Computed properties of CsSnP (R3m)

CsSnP was modelled from KSnP (R3m) by replacing K by Cs.

r2SCAN: meta-GGA DFT (VASP), gave the structure
G0W0@PBE: many-body GW (VASP), at the r2SCAN geometry

Computing times, on virtual CPUs of a shared Intel Xeon server
Method | k-points | One run
r2SCAN (VASP) | 8×8×8 | not given
r2SCAN+D3(BJ) (GPAW) | 8×8×8 | 7.8 min on 2 CPUs
HLE17 (VASP) | 8×8×8 | not given
DD-RSH-CAM (VASP) | 5×5×5 | not given
HSE06 (VASP) | 4×4×4 | not given
G0W0@PBE (VASP) | 4×4×4 | not given
evGW0@PBEsol (VASP) | 4×4×4 | not given
RPA@r2SCAN (VASP) | n/a | not given
One run is the wall time to compute the 3-atom cell from scratch, at fixed geometry with those k-points, plus any analysis of its bands, orbitals and charges, which differs between methods. One run of DD-RSH-CAM (VASP) leaves out the run for its permittivity. Semilocal runs correct the energies, forces and stresses of HSE06 (VASP) for a coarse k-mesh, and a single run's time leaves them out. The RPA's time for a cell covers about twenty starts of its program, on the primitive cell and several k-meshes, which count as one run.

The G0W0@PBE gap is rough, as its basis and k-mesh aren't fully converged. The formation energy's elemental references include orthorhombic P. A mobility here is the drift mobility that phonons alone allow, with no impurities, defects or alloy disorder; a Hall mobility can be 0.6 to 2 times that. It is from the Boltzmann equation at the r2SCAN geometry, with bands fitted to a separate HSE06 run and spin–orbit coupling added. The phonons and couplings are PBEsol's, as the program for them takes no meta-GGA. The phonons are adjusted to match the speeds of sound and zone-centre vibrations of r2SCAN (VASP), and PBEsol's permittivity is lowered by a rule tuned to measured ones. In tests with r2SCAN the mobility was 0.7 to 1.2 times the highest measured one for the purest crystals (Si, Ge, GaAs and InP). Across 33 crystals this ratio was typically 1.3, as it was with PBEsol, and between 0.8 and 5 in four cases out of five. A change of under about 10% can be numerical. For electrons, two kinds of valley lie so close in energy that HSE06's usual error could change the mobility greatly.

{"space_group": "R3m (No. 160, hexagonal axes)", "abc_angstrom": [4.092, 4.092, 20.949], "angles": [90, 90, 120], "sites": [["P", "3a", 0, 0, 0.2131], ["Cs", "3a", 0, 0, 0.0012], ["Sn", "3a", 0, 0, 0.4876]]}

Property | r2SCAN | G0W0@PBE
Band gap (eV) | 0.79 | 0.91
Formation energy (eV/atom) | −0.414 | n/a
Volume per atom (Å³) | 33.75 | n/a
Electron mobility at 300 K (mean over directions), in cm²/(V s) | 309 | n/a

The self-consistent evGW0@PBEsol in the program VASP gives a band gap of 0.86 eV. PBEsol+D3 in the program GPAW disagrees on the band gap, giving 0.42 eV. Local-orbital LDA in the program SIESTA disagrees on the band gap, giving 0.47 eV.

At 0 K, r2SCAN finds no imaginary vibration at the zone centre. The RPA's numerical error is about 5 meV per atom in a crystal with a clear gap and 15 in one without, or at times three times that, so it doesn't resolve smaller differences. In RPA@r2SCAN (VASP), at the r2SCAN geometry, this crystal's formation energy from the elements is −0.425 eV/atom.